Monoclinic Al5Ga3 from first principles

This crystal was built from In5Ga3 (C2/m; itself made from In by substitution) by replacing In by Tl, then replacing Tl by Al.

Structure relaxed by PBEsol in the program GPAW.

Computing times, on virtual CPUs of a shared server
Method | k-points | One run
PBEsol (GPAW) | 7×7×7 | 1.8 min on 2 CPUs
One run is the wall time to compute the 8-atom cell from scratch, at fixed geometry with those k-points, plus any analysis of its bands, orbitals and charges, which differs between methods.

The density of states is a broadened average over interpolated bands, and can be 20% or more from the value at the Fermi level itself. In a related crystal, the density of states at E_F still moved on a denser k-mesh.

Property | PBEsol
Formation energy (eV/atom) | 0.022
Volume per atom (Å³) | 16.78
Density of states at E_F (states/eV per atom) | 0.41

It has no band gap in PBEsol, and the states at the Fermi level are mainly Al p, Al s and Ga p.

Local-orbital PBEsol in the program SIESTA and the machine-learned potential PET-OMAD-S relax the crystal into a higher symmetry, or very nearly so. In PBEsol it is unstable against its elements.

The crystal is monoclinic (C2/m). Its primitive cell in extended XYZ format, in Å:
8
Lattice="5.0198 -2.8259 0.2879 5.0198 2.8259 0.2879 -3.2477 0 4.5444" pbc="T T T"
Ga 2.51 -1.413 0.144
Ga -1.624 0 2.272
Ga 2.51 1.413 0.144
Al 3.396 0 2.56
Al 5.02 0 0.288
Al 0.886 -1.413 2.416
Al 0.886 1.413 2.416
Al 0 0 0